Relaxed structures: WMo3N2

In WMo3N2, every Mo atom was replaced by Al, Cr or Ta. Each began in the structure of WMo3N2, and the atoms and the lattice relaxed within its symmetry.

WMo3N2 (Imm2), relaxed in LAK (VASP):
{"group": "Imm2", "cell": {"a": 4.232, "b": 4.278, "c": 8.255}, "sites": [["Mo", "2a", 0, 0, 0.7462], ["Mo", "2b", 0, 0.5, 0.0258], ["Mo", "2b", 0, 0.5, 0.5024], ["N", "2a", 0, 0, 0.4839], ["N", "2b", 0, 0.5, 0.7647], ["W", "2a", 0, 0, 0.227]]}

WAl3N2 (Imm2), unstable to distortion according to a learned potential, relaxed in PBE (GPAW):
{"group": "Imm2", "cell": {"a": 3.895, "b": 4.388, "c": 8.145}, "sites": [["Al", "2a", 0, 0, 0.2567], ["Al", "2b", 0, 0.5, 0.4904], ["Al", "2b", 0, 0.5, 0], ["N", "2a", 0, 0, 0.5002], ["N", "2b", 0, 0.5, 0.7369], ["W", "2a", 0, 0, 0.7658]]}

WAl3N2 (Imm2), unstable to distortion according to a learned potential, relaxed in LAK (VASP):
{"group": "Imm2", "cell": {"a": 3.806, "b": 4.475, "c": 8.062}, "sites": [["Al", "2a", 0, 0, 0.257], ["Al", "2b", 0, 0.5, 0.4925], ["Al", "2b", 0, 0.5, 0.9989], ["N", "2a", 0, 0, 0.4988], ["N", "2b", 0, 0.5, 0.7348], ["W", "2a", 0, 0, 0.7681]]}

WAl3N2 (Imm2), unstable to distortion according to a learned potential, relaxed in PBEsol (SIESTA):
{"group": "Imm2", "cell": {"a": 3.912, "b": 4.343, "c": 8.03}, "sites": [["Al", "2a", 0, 0, 0.2529], ["Al", "2b", 0, 0.5, 0.0008], ["Al", "2b", 0, 0.5, 0.4905], ["N", "2a", 0, 0, 0.5001], ["N", "2b", 0, 0.5, 0.7387], ["W", "2a", 0, 0, 0.7671]]}

WTa3N2 (Imm2), relaxed in r2SCAN (VASP):
{"group": "Imm2", "cell": {"a": 4.367, "b": 4.376, "c": 8.089}, "sites": [["N", "2a", 0, 0, 0.4961], ["N", "2b", 0, 0.5, 0.7528], ["Ta", "2a", 0, 0, 0.7651], ["Ta", "2b", 0, 0.5, 0.0196], ["Ta", "2b", 0, 0.5, 0.4876], ["W", "2a", 0, 0, 0.2288]]}

WTa3N2 (Imm2), relaxed in PBE (GPAW):
{"group": "Imm2", "cell": {"a": 4.372, "b": 4.388, "c": 8.141}, "sites": [["N", "2a", 0, 0, 0.496], ["N", "2b", 0, 0.5, 0.7526], ["Ta", "2a", 0, 0, 0.7632], ["Ta", "2b", 0, 0.5, 0.0179], ["Ta", "2b", 0, 0.5, 0.4888], ["W", "2a", 0, 0, 0.2315]]}

WTa3N2 (Imm2), relaxed in LAK (VASP):
{"group": "Imm2", "cell": {"a": 4.406, "b": 4.409, "c": 8.144}, "sites": [["N", "2a", 0, 0, 0.495], ["N", "2b", 0, 0.5, 0.7538], ["Ta", "2a", 0, 0, 0.7658], ["Ta", "2b", 0, 0.5, 0.021], ["Ta", "2b", 0, 0.5, 0.488], ["W", "2a", 0, 0, 0.2263]]}

WTa3N2 (Imm2), relaxed in PBEsol (SIESTA):
{"group": "Imm2", "cell": {"a": 4.345, "b": 4.356, "c": 8.061}, "sites": [["N", "2a", 0, 0, 0.4966], ["N", "2b", 0, 0.5, 0.7524], ["Ta", "2a", 0, 0, 0.7641], ["Ta", "2b", 0, 0.5, 0.0185], ["Ta", "2b", 0, 0.5, 0.4878], ["W", "2a", 0, 0, 0.2306]]}
